Relaxed structures: Pt2GeSi

In Pt2GeSi, one Pt atom in 16 (site 2 of 8) was replaced by Pd or Au. All runs used one cell of 32 atoms, in which the atoms and the lattice relaxed.

Pd substituting for Pt (site 2 of 8) in Pt2GeSi (Pm), 1 in 16, relaxed in PBEsol:
32
Lattice="-5.6789 -3.6278 0.0119 5.6789 -3.6278 -0.0119 -0.0247 -3.6278 12.0526" pbc="T T T"
Ge -1.801 -3.619 0.549
Ge 3.878 -3.636 0.537
Pt 0.051 -5.442 1.258
Pt 0 -1.814 1.266
Pt -2.859 -5.442 1.941
Pd 2.809 -5.442 1.942
Si 1.022 -7.266 2.543
Si 1.022 -3.617 2.543
Si -1.038 -5.442 3.509
Si -1.051 -1.814 3.522
Pt 2.843 -3.633 4.14
Pt -2.835 -3.622 4.152
Pt -0.074 -7.255 4.827
Pt -0.074 -3.628 4.827
Ge -3.89 -5.442 5.521
Ge 1.791 -5.442 5.508
Si -1.819 -7.255 6.526
Si -1.819 -3.628 6.526
Pt -0.076 -9.069 7.156
Pt -0.076 -5.442 7.153
Pt 2.887 -5.442 7.849
Pt -2.792 -5.442 7.867
Ge 1.019 -7.256 8.503
Ge 1.019 -3.627 8.503
Si -1.061 -9.069 9.558
Si -1.057 -5.442 9.555
Pt -2.793 -7.258 10.136
Pt 2.886 -7.254 10.124
Pt -0.037 -7.259 10.869
Pt -0.037 -3.624 10.869
Ge 1.795 -9.069 11.536
Ge 1.772 -5.442 11.525

Au substituting for Pt (site 2 of 8) in Pt2GeSi (Pm), 1 in 16, relaxed in PBEsol:
32
Lattice="-5.7221 -3.6427 0.0166 5.7221 -3.6427 -0.0166 -0.0348 -3.6427 12.0277" pbc="T T T"
Ge -1.792 -3.692 0.524
Ge 3.93 -3.593 0.508
Pt -0.001 -1.821 1.25
Pt 0.076 -5.464 1.263
Au 2.835 -5.464 1.945
Pt -2.903 -5.464 1.951
Si 0.987 -7.332 2.558
Si 0.987 -3.596 2.558
Si -1.063 -5.464 3.497
Si -1.021 -1.821 3.557
Pt 2.844 -3.639 4.144
Pt -2.878 -3.646 4.161
Pt -0.092 -7.269 4.825
Pt -0.092 -3.659 4.825
Ge -3.932 -5.464 5.526
Ge 1.796 -5.464 5.507
Si -1.842 -7.284 6.524
Si -1.842 -3.644 6.524
Pt -0.081 -9.107 7.149
Pt -0.091 -5.464 7.138
Pt 2.918 -5.464 7.831
Pt -2.814 -5.464 7.858
Ge 1.035 -7.28 8.473
Ge 1.035 -3.648 8.473
Si -1.061 -9.107 9.533
Si -1.066 -5.464 9.528
Pt -2.81 -7.294 10.116
Pt 2.912 -7.277 10.1
Pt -0.039 -7.283 10.833
Pt -0.039 -3.645 10.833
Ge 1.774 -9.107 11.443
Ge 1.773 -5.464 11.489
